Crystal record: BaSr2O3 (C2/c)

This crystal was derived from BaSr2O3 (Immm) by rearranging the Sr and Ba atoms into a pattern of space group C2/c.

HSE06: hybrid DFT, gave the structure
r2SCAN: meta-GGA DFT, relaxed for itself
RS-DDH+SOC: dielectric-dependent hybrid DFT, at the HSE06 geometry
MACE-MPA-0: machine-learned potential, relaxed for itself

Computing times, on virtual CPUs of a shared AMD EPYC server
Method | k-points | One run
HSE06 | 4×4×4 | 84 s on 2 CPUs
r2SCAN | 4×4×4 | 59 s on 1 CPU
r2SCAN+D4 | 4×4×4 | 34 s on 1 CPU
RS-DDH+SOC | 3×2×3 | 4.3 min on 2 CPUs
MACE-MPA-0 | n/a | under 1 s on 1 CPU
One run is the wall time to compute the 12-atom cell from scratch, at fixed geometry with those k-points, plus any analysis of its bands, orbitals and charges, which differs between methods. One run of RS-DDH+SOC leaves out the run for its permittivity.

RS-DDH is a range-separated dielectric-dependent hybrid on PBE, with a quarter of exact exchange within the Thomas-Fermi range and a share 1/ε∞ beyond it. By the cell's electronic permittivity in r2SCAN, 1/ε∞ is 27.2%.

The crystal is monoclinic (C2/c). Its primitive cell in POSCAR format:
BaSr2O3
1.0
3.7527 5.29 0
3.7246 -5.2702 0
-1.8763 -2.645 -5.609
O Sr Ba
6 4 2
Direct
0.25 0.75 0
0.75 0.25 0
0.5722 0.751 0.6782
0.1059 0.249 0.6782
0.9278 0.749 0.3218
0.3941 0.251 0.3218
0.1667 0.5 0.3335
0.3333 0 0.6665
0.0026 0 0.0052
0.4974 0.5 0.9948
0.666 0 0.332
0.834 0.5 0.668

Ba has 6 O at 2.64 to 2.74 Å; Sr has 6 O at 2.54 to 2.66 Å.

Property | Method and value
Band gap (eV) | HSE06 gives 4.17, r2SCAN gives 3.19, RS-DDH+SOC gives 4.99
Formation energy (eV/atom) | HSE06 gives −2.670, r2SCAN gives −2.883, MACE-MPA-0 gives −2.747
Volume per atom (Å³) | HSE06 gives 18.45, r2SCAN gives 18.54, MACE-MPA-0 gives 18.96
Bulk modulus (GPa) | MACE-MPA-0 gives 77
Harmonic-mean hole mass (m_e) | r2SCAN gives 1.71
Shear modulus (GPa) | MACE-MPA-0 gives 47

In HSE06 the gap is direct in this ordered cell.

At 0 K, PBEsol in a DFT program finds no imaginary vibration at the zone centre.